Computed properties of BAlPSb (Pmm2)

BAlPSb was derived from GaAlPSb (Pmm2; itself made from AlSb by substitution) by replacing Ga by B.

PBE: plane-wave DFT (VASP), gave the structure
PET-OMat-S: machine-learned potential, relaxed for itself

Computing times, on virtual CPUs of a shared server
Method | k-points | One run
PBE (VASP) | 9×9×7 | not given
r2SCAN (GPAW) | 9×9×7 | 13 min on 2 CPUs
HSE06 (VASP) | 5×5×4 | not given
PET-OMat-S | n/a | under 1 s on 1 CPU
One run is the wall time to compute the 4-atom cell from scratch, at fixed geometry with those k-points, plus any analysis of its bands, orbitals and charges, which differs between methods.

The density of states is a broadened average over interpolated bands, and can be 20% or more from the value at the Fermi level itself. The formation energy's elemental references include orthorhombic P. The Fermi velocity is from interpolated bands, which at times puts it 10 to 20% too low.

The crystal is orthorhombic (Pmm2). Its primitive cell in extended XYZ format, in Å:
4
Lattice="3.8772 0 0 0 3.4933 0 0 0 5.7096" pbc="T T T"
Al 1.939 1.747 3.123
P 0 1.747 4.478
B 0 0 5.542
Sb 1.939 0 1.131

Property | PBE | PET-OMat-S
Formation energy (eV/atom) | 0.096 | 0.093
Volume per atom (Å³) | 19.33 | 19.39
Bulk modulus (GPa) | n/a | 79
Density of states at E_F (states/eV per atom) | 0.30 | n/a
Highest phonon at Γ (cm⁻¹) | 571 | 591
Mean Fermi velocity (10⁵ m/s) | 5.8 | n/a

It has no band gap in PBE.

At 0 K, PBE finds no imaginary vibration at the zone centre, though PET-OMat-S finds it unstable, with imaginary vibration in a supercell of 64 atoms (down to 29i cm⁻¹). In PBE it is unstable against its elements.